Relaxed structures: Bi2Si3O9

A uniaxial stress strained Bi2Si3O9 along [1-100]. Positive strain is tensile. The atoms and the rest of the lattice relaxed, so that the only stress is the imposed one.

Bi2Si3O9 (P63/m), -2.4% uniaxial strain along [1-100], relaxed in r2SCAN (VASP):
{"group": "P2_1/m", "cell": {"a": 6.715, "b": 9.619, "c": 6.717, "beta": 118.71}, "sites": [["Bi", "4f", 0.3325, 0.0275, 0.6667], ["O", "2e", 0.051, 0.25, 0.244], ["O", "2e", 0.1922, 0.25, 0.9398], ["O", "2e", 0.2503, 0.75, 0.1953], ["O", "4f", 0.0757, 0.6091, 0.4192], ["O", "4f", 0.3428, 0.6092, 0.9252], ["O", "4f", 0.4136, 0.1097, 0.3376], ["Si", "2e", 0.0635, 0.75, 0.284], ["Si", "2e", 0.2194, 0.75, 0.9374], ["Si", "2e", 0.2793, 0.25, 0.2132]]}

Bi2Si3O9 (P63/m), -2.4% uniaxial strain along [1-100], relaxed in PBEsol (VASP):
{"group": "P2_1/m", "cell": {"a": 6.68, "b": 9.696, "c": 6.683, "beta": 118.66}, "sites": [["Bi", "4f", 0.3326, 0.028, 0.6671], ["O", "2e", 0.0494, 0.25, 0.2458], ["O", "2e", 0.1958, 0.25, 0.9402], ["O", "2e", 0.2537, 0.75, 0.2], ["O", "4f", 0.0714, 0.609, 0.4205], ["O", "4f", 0.3485, 0.6092, 0.93], ["O", "4f", 0.4142, 0.1096, 0.3426], ["Si", "2e", 0.0621, 0.75, 0.2859], ["Si", "2e", 0.2228, 0.75, 0.9396], ["Si", "2e", 0.2806, 0.25, 0.2157]]}

Bi2Si3O9 (P63/m), -1.2% uniaxial strain along [1-100], relaxed in r2SCAN (VASP):
{"group": "P2_1/m", "cell": {"a": 6.775, "b": 9.569, "c": 6.775, "beta": 119.37}, "sites": [["Bi", "4f", 0.3329, 0.027, 0.6666], ["O", "2e", 0.0535, 0.25, 0.2453], ["O", "2e", 0.1914, 0.25, 0.9421], ["O", "2e", 0.2482, 0.75, 0.1928], ["O", "4f", 0.0765, 0.6088, 0.4173], ["O", "4f", 0.3404, 0.6089, 0.9238], ["O", "4f", 0.4147, 0.1091, 0.338], ["Si", "2e", 0.064, 0.75, 0.2817], ["Si", "2e", 0.2171, 0.75, 0.9363], ["Si", "2e", 0.2796, 0.25, 0.2142]]}

Bi2Si3O9 (P63/m), -1.2% uniaxial strain along [1-100], relaxed in PBEsol (VASP):
{"group": "P2_1/m", "cell": {"a": 6.74, "b": 9.644, "c": 6.741, "beta": 119.34}, "sites": [["Bi", "4f", 0.3329, 0.0276, 0.6668], ["O", "2e", 0.0522, 0.25, 0.2477], ["O", "2e", 0.1953, 0.25, 0.9429], ["O", "2e", 0.2513, 0.75, 0.197], ["O", "4f", 0.072, 0.6087, 0.4184], ["O", "4f", 0.346, 0.6088, 0.9285], ["O", "4f", 0.4155, 0.109, 0.3433], ["Si", "2e", 0.0625, 0.75, 0.2834], ["Si", "2e", 0.2203, 0.75, 0.9381], ["Si", "2e", 0.281, 0.25, 0.217]]}

Bi2Si3O9 (P63/m), +1.2% uniaxial strain along [1-100], relaxed in r2SCAN (VASP):
{"group": "P2_1/m", "cell": {"a": 6.831, "b": 9.477, "c": 6.896, "beta": 119.68}, "sites": [["Bi", "4f", 0.3331, 0.5257, 0.667], ["O", "2e", 0.054, 0.75, 0.2432], ["O", "2e", 0.1884, 0.75, 0.9435], ["O", "2e", 0.2471, 0.25, 0.1891], ["O", "4f", 0.0787, 0.1083, 0.4146], ["O", "4f", 0.3379, 0.108, 0.9216], ["O", "4f", 0.4139, 0.6083, 0.3351], ["Si", "2e", 0.0655, 0.25, 0.2785], ["Si", "2e", 0.2155, 0.25, 0.936], ["Si", "2e", 0.2777, 0.75, 0.212]]}

Bi2Si3O9 (P63/m), +1.2% uniaxial strain along [1-100], relaxed in PBEsol (VASP):
{"group": "P2_1/m", "cell": {"a": 6.793, "b": 9.554, "c": 6.859, "beta": 119.68}, "sites": [["Bi", "4f", 0.3332, 0.5262, 0.6671], ["O", "2e", 0.0524, 0.75, 0.246], ["O", "2e", 0.1923, 0.75, 0.9449], ["O", "2e", 0.2503, 0.25, 0.1935], ["O", "4f", 0.0737, 0.1082, 0.4154], ["O", "4f", 0.3441, 0.108, 0.9268], ["O", "4f", 0.4147, 0.6083, 0.3412], ["Si", "2e", 0.0637, 0.25, 0.2799], ["Si", "2e", 0.2191, 0.25, 0.9381], ["Si", "2e", 0.279, 0.75, 0.2155]]}

Bi2Si3O9 (P63/m), +2.4% uniaxial strain along [1-100], relaxed in r2SCAN (VASP):
{"group": "P2_1/m", "cell": {"a": 6.829, "b": 9.436, "c": 6.957, "beta": 119.38}, "sites": [["Bi", "4f", 0.3325, 0.5248, 0.6672], ["O", "2e", 0.0525, 0.75, 0.2402], ["O", "2e", 0.1866, 0.75, 0.9429], ["O", "2e", 0.2475, 0.25, 0.1877], ["O", "4f", 0.0798, 0.108, 0.4135], ["O", "4f", 0.3374, 0.1076, 0.9206], ["O", "4f", 0.4125, 0.6081, 0.3321], ["Si", "2e", 0.0661, 0.25, 0.2772], ["Si", "2e", 0.2158, 0.25, 0.9366], ["Si", "2e", 0.2761, 0.75, 0.2092]]}

Bi2Si3O9 (P63/m), +2.4% uniaxial strain along [1-100], relaxed in PBEsol (VASP):
{"group": "P2_1/m", "cell": {"a": 6.788, "b": 9.515, "c": 6.918, "beta": 119.36}, "sites": [["Bi", "4f", 0.3329, 0.5252, 0.6674], ["O", "2e", 0.0503, 0.75, 0.2428], ["O", "2e", 0.1904, 0.75, 0.9445], ["O", "2e", 0.2512, 0.25, 0.1924], ["O", "4f", 0.0746, 0.108, 0.4143], ["O", "4f", 0.3442, 0.1075, 0.9262], ["O", "4f", 0.4131, 0.6082, 0.3385], ["Si", "2e", 0.0643, 0.25, 0.2787], ["Si", "2e", 0.2199, 0.25, 0.939], ["Si", "2e", 0.2772, 0.75, 0.2128]]}

Bi2Si3O9 (P63/m), +2.4% uniaxial strain along [1-100], other dimensions held, relaxed in r2SCAN (VASP):
{"group": "P2_1/m", "cell": {"a": 6.836, "b": 9.519, "c": 6.959, "beta": 119.42}, "sites": [["Bi", "4f", 0.3346, 0.0225, 0.6674], ["O", "2e", 0.0592, 0.25, 0.8119], ["O", "2e", 0.1879, 0.25, 0.2399], ["O", "2e", 0.2434, 0.75, 0.0567], ["O", "4f", 0.08, 0.6092, 0.6677], ["O", "4f", 0.334, 0.609, 0.4135], ["O", "4f", 0.4166, 0.1086, 0.0788], ["Si", "2e", 0.0662, 0.75, 0.7904], ["Si", "2e", 0.2116, 0.75, 0.2773], ["Si", "2e", 0.2789, 0.25, 0.0626]]}

Bi2Si3O9 (P63/m), +2.4% uniaxial strain along [1-100], other dimensions held, relaxed in PBEsol (VASP):
{"group": "P2_1/m", "cell": {"a": 6.799, "b": 9.598, "c": 6.922, "beta": 119.42}, "sites": [["Bi", "4f", 0.3345, 0.0225, 0.6675], ["O", "2e", 0.0577, 0.25, 0.8072], ["O", "2e", 0.1926, 0.25, 0.2423], ["O", "2e", 0.2454, 0.75, 0.0548], ["O", "4f", 0.074, 0.6092, 0.6612], ["O", "4f", 0.3402, 0.609, 0.4143], ["O", "4f", 0.4176, 0.1086, 0.0731], ["Si", "2e", 0.0634, 0.75, 0.7866], ["Si", "2e", 0.2151, 0.75, 0.2785], ["Si", "2e", 0.2803, 0.25, 0.06]]}
